Relaxed structures: Hf7C3

In Hf7C3, one Hf atom in 28 (site 2 of 4) was replaced by Sc or Nb. All runs used one cell of 40 atoms, in which the atoms and the lattice relaxed.

Hf7C3 (R-3m), relaxed in r2SCAN+D3(BJ):
{"group": "R-3m", "cell": {"a": 3.241, "c": 54.776}, "sites": [["C", "3a", 0, 0, 0], ["C", "6c", 0, 0, 0.1416], ["Hf", "3b", 0, 0, 0.5], ["Hf", "6c", 0, 0, 0.2143], ["Hf", "6c", 0, 0, 0.3098], ["Hf", "6c", 0, 0, 0.4045]]}

Sc substituting for Hf (site 2 of 4) in Hf7C3 (R-3m), 1 in 28, relaxed in r2SCAN:
{"group": "R-3m", "cell": {"a": 6.51, "c": 55.051}, "sites": [["C", "3b", 0, 0, 0.5], ["C", "6c", 0, 0, 0.3584], ["C", "9d", 0, 0.5, 0.5], ["C", "18h", 0.0029, 0.5015, 0.3587], ["Hf", "6c", 0, 0, 0.0956], ["Hf", "6c", 0, 0, 0.1901], ["Hf", "6c", 0, 0, 0.2858], ["Hf", "9e", 0, 0.5, 0], ["Hf", "18h", 0.0001, 0.5, 0.1902], ["Hf", "18h", 0.0001, 0.5, 0.0958], ["Hf", "18h", 0.0017, 0.5009, 0.7138], ["Sc", "3a", 0, 0, 0]]}

Sc substituting for Hf (site 2 of 4) in Hf7C3 (R-3m), 1 in 28, relaxed in PBEsol:
{"group": "R-3m", "cell": {"a": 6.453, "c": 54.56}, "sites": [["C", "3b", 0, 0, 0.5], ["C", "6c", 0, 0, 0.3585], ["C", "9d", 0, 0.5, 0.5], ["C", "18h", 0.0024, 0.5012, 0.3588], ["Hf", "6c", 0, 0, 0.0956], ["Hf", "6c", 0, 0, 0.1902], ["Hf", "6c", 0, 0, 0.2856], ["Hf", "9e", 0, 0.5, 0], ["Hf", "18h", 0.0001, 0.5, 0.1903], ["Hf", "18h", 0.0002, 0.5001, 0.0957], ["Hf", "18h", 0.0015, 0.5007, 0.714], ["Sc", "3a", 0, 0, 0]]}

Nb substituting for Hf (site 2 of 4) in Hf7C3 (R-3m), 1 in 28, relaxed in r2SCAN:
{"group": "R-3m", "cell": {"a": 6.491, "c": 54.95}, "sites": [["C", "3b", 0, 0, 0.5], ["C", "6c", 0, 0, 0.3582], ["C", "9d", 0, 0.5, 0.5], ["C", "18h", 0.0031, 0.5015, 0.642], ["Hf", "6c", 0, 0, 0.0953], ["Hf", "6c", 0, 0, 0.1902], ["Hf", "6c", 0, 0, 0.2863], ["Hf", "9e", 0, 0.5, 0], ["Hf", "18h", 0.0001, 0.5, 0.9048], ["Hf", "18h", 0.0001, 0.5001, 0.8098], ["Hf", "18h", 0.0006, 0.5003, 0.714], ["Nb", "3a", 0, 0, 0]]}

Nb substituting for Hf (site 2 of 4) in Hf7C3 (R-3m), 1 in 28, relaxed in PBEsol:
{"group": "R-3m", "cell": {"a": 6.435, "c": 54.491}, "sites": [["C", "3b", 0, 0, 0.5], ["C", "6c", 0, 0, 0.3584], ["C", "9d", 0, 0.5, 0.5], ["C", "18h", 0.0033, 0.5016, 0.642], ["Hf", "6c", 0, 0, 0.0953], ["Hf", "6c", 0, 0, 0.1903], ["Hf", "6c", 0, 0, 0.2862], ["Hf", "9e", 0, 0.5, 0], ["Hf", "18h", 0.0001, 0.5, 0.8097], ["Hf", "18h", 0.0004, 0.5002, 0.9048], ["Hf", "18h", 0.0006, 0.5003, 0.7141], ["Nb", "3a", 0, 0, 0]]}

Nb substituting for Hf (site 2 of 4) in Hf7C3 (R-3m), 1 in 28, relaxed in r2SCAN+D3(BJ):
{"group": "R-3m", "cell": {"a": 6.467, "c": 54.699}, "sites": [["C", "3b", 0, 0, 0.5], ["C", "6c", 0, 0, 0.3583], ["C", "9d", 0, 0.5, 0.5], ["C", "18h", 0.0031, 0.5015, 0.642], ["Hf", "6c", 0, 0, 0.0953], ["Hf", "6c", 0, 0, 0.1903], ["Hf", "6c", 0, 0, 0.2862], ["Hf", "9e", 0, 0.5, 0], ["Hf", "18h", 0.0001, 0.5001, 0.8097], ["Hf", "18h", 0.0001, 0.5001, 0.0952], ["Hf", "18h", 0.0005, 0.5003, 0.7142], ["Nb", "3a", 0, 0, 0]]}
